Relaxed structures: WMoSiGe3

In WMoSiGe3, one Ge atom in 18 (next to 2 Ge, 3 Mo, 3 Si and 2 W) was replaced by Zn or As. All runs used one cell of 36 atoms, in which the atoms and the lattice relaxed.

WMoSiGe3 (Amm2), relaxed in HSE06:
{"group": "Amm2", "cell": {"a": 4.64, "b": 4.643, "c": 8.072}, "sites": [["Ge", "2a", 0, 0, 0.3373], ["Ge", "2b", 0.5, 0, 0.163], ["Ge", "2b", 0.5, 0, 0.8365], ["Mo", "2a", 0, 0, 0.9999], ["Si", "2a", 0, 0, 0.6596], ["W", "2b", 0.5, 0, 0.5037]]}

WMoSiGe3 (Amm2), relaxed in HSE12:
{"group": "Amm2", "cell": {"a": 4.631, "b": 4.634, "c": 8.053}, "sites": [["Ge", "2a", 0, 0, 0.3374], ["Ge", "2b", 0.5, 0, 0.163], ["Ge", "2b", 0.5, 0, 0.8365], ["Mo", "2a", 0, 0, 0], ["Si", "2a", 0, 0, 0.6595], ["W", "2b", 0.5, 0, 0.5036]]}

Zn substituting for Ge (next to 2 Ge, 3 Mo, 3 Si and 2 W) in WMoSiGe3 (Amm2), 1 in 18, relaxed in r2SCAN:
{"group": "Imm2", "cell": {"a": 9.287, "b": 13.947, "c": 8.13}, "sites": [["Ge", "2b", 0, 0.5, 0.1645], ["Ge", "4c", 0.2438, 0, 0.8341], ["Ge", "4c", 0.2499, 0, 0.1642], ["Ge", "4d", 0, 0.1667, 0.1633], ["Ge", "4d", 0, 0.3334, 0.6632], ["Ge", "8e", 0.248, 0.1654, 0.6638], ["Ge", "8e", 0.2498, 0.3331, 0.8358], ["Mo", "2a", 0, 0, 0.0058], ["Mo", "2b", 0, 0.5, 0.4992], ["Mo", "4d", 0, 0.1696, 0.497], ["Mo", "4d", 0, 0.3324, 0.9999], ["Si", "2a", 0, 0, 0.3526], ["Si", "2b", 0, 0.5, 0.84], ["Si", "4d", 0, 0.163, 0.8383], ["Si", "4d", 0, 0.3329, 0.3395], ["W", "4c", 0.2445, 0.5, 0.9939], ["W", "8e", 0.2497, 0.3332, 0.4963], ["Zn", "2a", 0, 0, 0.6674]]}

Zn substituting for Ge (next to 2 Ge, 3 Mo, 3 Si and 2 W) in WMoSiGe3 (Amm2), 1 in 18, relaxed in PBEsol:
{"group": "Imm2", "cell": {"a": 9.241, "b": 13.878, "c": 8.123}, "sites": [["Ge", "2b", 0, 0.5, 0.1651], ["Ge", "4c", 0.2439, 0, 0.8339], ["Ge", "4c", 0.2498, 0, 0.1644], ["Ge", "4d", 0, 0.1666, 0.1638], ["Ge", "4d", 0, 0.3334, 0.6638], ["Ge", "8e", 0.2483, 0.1655, 0.6639], ["Ge", "8e", 0.2499, 0.3331, 0.8357], ["Mo", "2a", 0, 0, 0.0057], ["Mo", "2b", 0, 0.5, 0.4994], ["Mo", "4d", 0, 0.1695, 0.4972], ["Mo", "4d", 0, 0.3324, 0.0001], ["Si", "2a", 0, 0, 0.3522], ["Si", "2b", 0, 0.5, 0.8394], ["Si", "4d", 0, 0.163, 0.8375], ["Si", "4d", 0, 0.333, 0.339], ["W", "4c", 0.2447, 0.5, 0.994], ["W", "8e", 0.2498, 0.3332, 0.4963], ["Zn", "2a", 0, 0, 0.6673]]}

Zn substituting for Ge (next to 2 Ge, 3 Mo, 3 Si and 2 W) in WMoSiGe3 (Amm2), 1 in 18, relaxed in HSE06:
{"group": "Imm2", "cell": {"a": 9.251, "b": 13.894, "c": 8.119}, "sites": [["Ge", "2b", 0, 0.5, 0.1646], ["Ge", "4c", 0.2442, 0, 0.8347], ["Ge", "4c", 0.2498, 0, 0.1642], ["Ge", "4d", 0, 0.1666, 0.1635], ["Ge", "4d", 0, 0.3334, 0.6632], ["Ge", "8e", 0.248, 0.1653, 0.6635], ["Ge", "8e", 0.2498, 0.3331, 0.8358], ["Mo", "2a", 0, 0, 0.0062], ["Mo", "2b", 0, 0.5, 0.499], ["Mo", "4d", 0, 0.1697, 0.4965], ["Mo", "4d", 0, 0.3322, 0.9997], ["Si", "2a", 0, 0, 0.3517], ["Si", "2b", 0, 0.5, 0.8402], ["Si", "4d", 0, 0.1634, 0.839], ["Si", "4d", 0, 0.3327, 0.3397], ["W", "4c", 0.2442, 0.5, 0.9936], ["W", "8e", 0.2497, 0.3332, 0.4963], ["Zn", "2a", 0, 0, 0.6674]]}

As substituting for Ge (next to 2 Ge, 3 Mo, 3 Si and 2 W) in WMoSiGe3 (Amm2), 1 in 18, relaxed in r2SCAN:
{"group": "Imm2", "cell": {"a": 9.314, "b": 13.986, "c": 8.105}, "sites": [["As", "2a", 0, 0, 0.3402], ["Ge", "2b", 0, 0.5, 0.8375], ["Ge", "4c", 0.2475, 0.5, 0.6619], ["Ge", "4c", 0.2499, 0.5, 0.336], ["Ge", "4d", 0, 0.1668, 0.8373], ["Ge", "4d", 0, 0.3332, 0.3374], ["Ge", "8e", 0.2494, 0.333, 0.8356], ["Ge", "8e", 0.25, 0.1666, 0.6632], ["Mo", "2a", 0, 0, 0.0009], ["Mo", "2b", 0, 0.5, 0.499], ["Mo", "4d", 0, 0.1657, 0.4986], ["Mo", "4d", 0, 0.334, 0.9997], ["Si", "2a", 0, 0, 0.6667], ["Si", "2b", 0, 0.5, 0.1603], ["Si", "4d", 0, 0.1688, 0.1584], ["Si", "4d", 0, 0.3336, 0.6599], ["W", "4c", 0.2478, 0, 0.5027], ["W", "8e", 0.2499, 0.1667, 0.0042]]}

As substituting for Ge (next to 2 Ge, 3 Mo, 3 Si and 2 W) in WMoSiGe3 (Amm2), 1 in 18, relaxed in PBEsol:
{"group": "Imm2", "cell": {"a": 9.261, "b": 13.907, "c": 8.112}, "sites": [["As", "2a", 0, 0, 0.6609], ["Ge", "2b", 0, 0.5, 0.1631], ["Ge", "4c", 0.2477, 0.5, 0.3375], ["Ge", "4c", 0.2499, 0.5, 0.6643], ["Ge", "4d", 0, 0.1668, 0.1634], ["Ge", "4d", 0, 0.3332, 0.6633], ["Ge", "8e", 0.2494, 0.333, 0.1648], ["Ge", "8e", 0.25, 0.1666, 0.3365], ["Mo", "2a", 0, 0, 0.9991], ["Mo", "2b", 0, 0.5, 0.501], ["Mo", "4d", 0, 0.1657, 0.5015], ["Mo", "4d", 0, 0.3339, 0.0004], ["Si", "2a", 0, 0, 0.3332], ["Si", "2b", 0, 0.5, 0.839], ["Si", "4d", 0, 0.1686, 0.8407], ["Si", "4d", 0, 0.3335, 0.3394], ["W", "4c", 0.248, 0, 0.4973], ["W", "8e", 0.2499, 0.1667, 0.9958]]}

As substituting for Ge (next to 2 Ge, 3 Mo, 3 Si and 2 W) in WMoSiGe3 (Amm2), 1 in 18, relaxed in HSE06:
{"group": "Imm2", "cell": {"a": 9.282, "b": 13.939, "c": 8.077}, "sites": [["As", "2a", 0, 0, 0.66], ["Ge", "2b", 0, 0.5, 0.1624], ["Ge", "4c", 0.2476, 0.5, 0.3382], ["Ge", "4c", 0.2499, 0.5, 0.6636], ["Ge", "4d", 0, 0.1667, 0.1627], ["Ge", "4d", 0, 0.3332, 0.6626], ["Ge", "8e", 0.2494, 0.333, 0.164], ["Ge", "8e", 0.25, 0.1666, 0.3371], ["Mo", "2a", 0, 0, 0.9985], ["Mo", "2b", 0, 0.5, 0.5009], ["Mo", "4d", 0, 0.1656, 0.5015], ["Mo", "4d", 0, 0.334, 0.0001], ["Si", "2a", 0, 0, 0.3337], ["Si", "2b", 0, 0.5, 0.8398], ["Si", "4d", 0, 0.1686, 0.8415], ["Si", "4d", 0, 0.3336, 0.3403], ["W", "4c", 0.2475, 0, 0.4976], ["W", "8e", 0.2498, 0.1667, 0.996]]}

As substituting for Ge (next to 2 Ge, 3 Mo, 3 Si and 2 W) in WMoSiGe3 (Amm2), 1 in 18, relaxed in HSE12:
{"group": "Imm2", "cell": {"a": 9.266, "b": 13.917, "c": 8.05}, "sites": [["As", "2a", 0, 0, 0.3401], ["Ge", "2b", 0, 0.5, 0.8378], ["Ge", "4c", 0.2475, 0.5, 0.6618], ["Ge", "4c", 0.2499, 0.5, 0.3365], ["Ge", "4d", 0, 0.1667, 0.8374], ["Ge", "4d", 0, 0.3332, 0.3375], ["Ge", "8e", 0.2494, 0.333, 0.8361], ["Ge", "8e", 0.25, 0.1666, 0.6627], ["Mo", "2a", 0, 0, 0.0019], ["Mo", "2b", 0, 0.5, 0.4992], ["Mo", "4d", 0, 0.1655, 0.4984], ["Mo", "4d", 0, 0.334, 0], ["Si", "2a", 0, 0, 0.6662], ["Si", "2b", 0, 0.5, 0.1602], ["Si", "4d", 0, 0.1686, 0.1586], ["Si", "4d", 0, 0.3336, 0.6597], ["W", "4c", 0.2473, 0, 0.5022], ["W", "8e", 0.2498, 0.1667, 0.0038]]}
